Relaxed structures: PtAg3

In PtAg3, one Ag atom in 24 was replaced by Li or In. All runs used one cell of 32 atoms, in which the atoms and the lattice relaxed.

PtAg3 (Pm-3m), relaxed in HISS:
{"group": "Pm-3m", "cell": {"a": 4.069}, "sites": [["Ag", "3c", 0, 0.5, 0.5], ["Pt", "1a", 0, 0, 0]]}

Li substituting for Ag in PtAg3 (Pm-3m), 1 in 24, relaxed in r2SCAN:
{"group": "P4/mmm", "cell": {"a": 8.08, "c": 8.097}, "sites": [["Ag", "1b", 0, 0, 0.5], ["Ag", "1c", 0.5, 0.5, 0], ["Ag", "1d", 0.5, 0.5, 0.5], ["Ag", "2e", 0, 0.5, 0.5], ["Ag", "2f", 0, 0.5, 0], ["Ag", "8s", 0, 0.248, 0.248], ["Ag", "8t", 0.2494, 0.5, 0.2497], ["Li", "1a", 0, 0, 0], ["Pt", "4j", 0.2471, 0.2471, 0], ["Pt", "4k", 0.2494, 0.2494, 0.5]]}

Li substituting for Ag in PtAg3 (Pm-3m), 1 in 24, relaxed in PBEsol:
{"group": "P4/mmm", "cell": {"a": 7.999, "c": 8.011}, "sites": [["Ag", "1b", 0, 0, 0.5], ["Ag", "1c", 0.5, 0.5, 0], ["Ag", "1d", 0.5, 0.5, 0.5], ["Ag", "2e", 0, 0.5, 0.5], ["Ag", "2f", 0, 0.5, 0], ["Ag", "8s", 0, 0.248, 0.2479], ["Ag", "8t", 0.2494, 0.5, 0.2499], ["Li", "1a", 0, 0, 0], ["Pt", "4j", 0.2478, 0.2478, 0], ["Pt", "4k", 0.2493, 0.2493, 0.5]]}

Li substituting for Ag in PtAg3 (Pm-3m), 1 in 24, relaxed in HSE06:
{"group": "P4/mmm", "cell": {"a": 8.114, "c": 8.132}, "sites": [["Ag", "1b", 0, 0, 0.5], ["Ag", "1c", 0.5, 0.5, 0], ["Ag", "1d", 0.5, 0.5, 0.5], ["Ag", "2e", 0, 0.5, 0.5], ["Ag", "2f", 0, 0.5, 0], ["Ag", "8s", 0, 0.2481, 0.2481], ["Ag", "8t", 0.2494, 0.5, 0.2498], ["Li", "1a", 0, 0, 0], ["Pt", "4j", 0.2474, 0.2474, 0], ["Pt", "4k", 0.2494, 0.2494, 0.5]]}

Li substituting for Ag in PtAg3 (Pm-3m), 1 in 24, relaxed in HISS:
{"group": "P4/mmm", "cell": {"a": 8.11, "c": 8.138}, "sites": [["Ag", "1b", 0, 0, 0.5], ["Ag", "1c", 0.5, 0.5, 0], ["Ag", "1d", 0.5, 0.5, 0.5], ["Ag", "2e", 0, 0.5, 0.5], ["Ag", "2f", 0, 0.5, 0], ["Ag", "8s", 0, 0.2483, 0.2485], ["Ag", "8t", 0.2494, 0.5, 0.2498], ["Li", "1a", 0, 0, 0], ["Pt", "4j", 0.2472, 0.2472, 0], ["Pt", "4k", 0.2494, 0.2494, 0.5]]}

In substituting for Ag in PtAg3 (Pm-3m), 1 in 24, relaxed in r2SCAN:
{"group": "P4/mmm", "cell": {"a": 8.043, "c": 8.26}, "sites": [["Ag", "1b", 0, 0, 0.5], ["Ag", "1c", 0.5, 0.5, 0], ["Ag", "1d", 0.5, 0.5, 0.5], ["Ag", "2e", 0, 0.5, 0.5], ["Ag", "2f", 0, 0.5, 0], ["Ag", "8s", 0, 0.2522, 0.2556], ["Ag", "8t", 0.2511, 0.5, 0.248], ["In", "1a", 0, 0, 0], ["Pt", "4j", 0.2442, 0.2442, 0], ["Pt", "4k", 0.252, 0.252, 0.5]]}

In substituting for Ag in PtAg3 (Pm-3m), 1 in 24, relaxed in PBEsol:
{"group": "P4/mmm", "cell": {"a": 7.973, "c": 8.148}, "sites": [["Ag", "1b", 0, 0, 0.5], ["Ag", "1c", 0.5, 0.5, 0], ["Ag", "1d", 0.5, 0.5, 0.5], ["Ag", "2e", 0, 0.5, 0.5], ["Ag", "2f", 0, 0.5, 0], ["Ag", "8s", 0, 0.2521, 0.2549], ["Ag", "8t", 0.251, 0.5, 0.2487], ["In", "1a", 0, 0, 0], ["Pt", "4j", 0.246, 0.246, 0], ["Pt", "4k", 0.2516, 0.2516, 0.5]]}

In substituting for Ag in PtAg3 (Pm-3m), 1 in 24, relaxed in HSE06:
{"group": "P4/mmm", "cell": {"a": 8.069, "c": 8.309}, "sites": [["Ag", "1b", 0, 0, 0.5], ["Ag", "1c", 0.5, 0.5, 0], ["Ag", "1d", 0.5, 0.5, 0.5], ["Ag", "2e", 0, 0.5, 0.5], ["Ag", "2f", 0, 0.5, 0], ["Ag", "8s", 0, 0.2521, 0.2557], ["Ag", "8t", 0.2511, 0.5, 0.248], ["In", "1a", 0, 0, 0], ["Pt", "4j", 0.2433, 0.2433, 0], ["Pt", "4k", 0.2519, 0.2519, 0.5]]}

In substituting for Ag in PtAg3 (Pm-3m), 1 in 24, relaxed in HISS:
{"group": "P4/mmm", "cell": {"a": 8.063, "c": 8.313}, "sites": [["Ag", "1b", 0, 0, 0.5], ["Ag", "1c", 0.5, 0.5, 0], ["Ag", "1d", 0.5, 0.5, 0.5], ["Ag", "2e", 0, 0.5, 0.5], ["Ag", "2f", 0, 0.5, 0], ["Ag", "8s", 0, 0.252, 0.2558], ["Ag", "8t", 0.2511, 0.5, 0.2478], ["In", "1a", 0, 0, 0], ["Pt", "4j", 0.2424, 0.2424, 0], ["Pt", "4k", 0.2519, 0.2519, 0.5]]}
